MgSc2Pd4Sn (R-3m)

The starting structure is a calculated one from the Alexandria database (agm004797161).

r2SCAN: meta-GGA DFT (our DFT code), gave the structure
HSE06: hybrid DFT (our DFT code), at the r2SCAN geometry
PBEsol: plane-wave DFT (our DFT code), relaxed for itself
PET-MAD-S 1.6: machine-learned potential, relaxed for itself

Computing times, on virtual CPUs of a shared AMD EPYC server
Method | k-points | One run
r2SCAN (our DFT code) | 9×9×9 | 89 s on 1 CPU
r2SCAN (VASP) | 9×9×9 | not given
PBEsol (our DFT code) | 9×9×9 | 57 s on 1 CPU
r2SCAN (our DFT code, second run) | 9×9×9 | 56 s on 1 CPU
HSE06 (our DFT code) | 9×9×9 | 89 s on 16 CPUs
HISS (our DFT code) | 9×9×9 | 84 s on 16 CPUs
PET-MAD-S 1.6 | n/a | under 1 s on 1 CPU
One run is the wall time to compute the 8-atom cell from scratch, at fixed geometry with those k-points, plus any analysis of its bands, orbitals and charges, which differs between methods.

HSE06 tends to make a metal's bands too wide and its moments too large, so a GGA is often nearer to measurement. The density of states is a broadened average over interpolated bands, and can be 20% or more from the value at the Fermi level itself.

The crystal is trigonal (R-3m). Its primitive cell in POSCAR format:
MgSc2Pd4Sn
1.0
2.2916 3.9691 0
-2.2916 3.9691 0
0 -2.6461 7.5388
Mg Sc Pd Sn
1 2 4 1
Direct
0 0 0
0.25 0.25 0.75
0.75 0.75 0.25
0.1224 0.1224 0.3673
0.8776 0.8776 0.6327
0.3729 0.3729 0.1188
0.6271 0.6271 0.8812
0.5 0.5 0.5

Property | Method and value
Formation energy (eV/atom) | r2SCAN gives −0.881, PBEsol gives −0.872, PET-MAD-S 1.6 gives −0.867
Volume per atom (Å³) | r2SCAN gives 17.14, PBEsol gives 16.79, PET-MAD-S 1.6 gives 17.16
Bulk modulus (GPa) | PBEsol gives 128, PET-MAD-S 1.6 gives 108
Density of states at E_F (states/eV per atom) | r2SCAN gives 0.37, HSE06 gives 0.29, PBEsol gives 0.40
Shear modulus (GPa) | PBEsol gives 43, PET-MAD-S 1.6 gives 32
Debye temperature from elasticity (K) | PBEsol gives 299, PET-MAD-S 1.6 gives 260

It has no band gap in r2SCAN, and the states at the Fermi level are mainly Sc d and Pd d. It has none in HSE06 or HISS either.

At 0 K, PBEsol finds no imaginary vibration at the zone centre.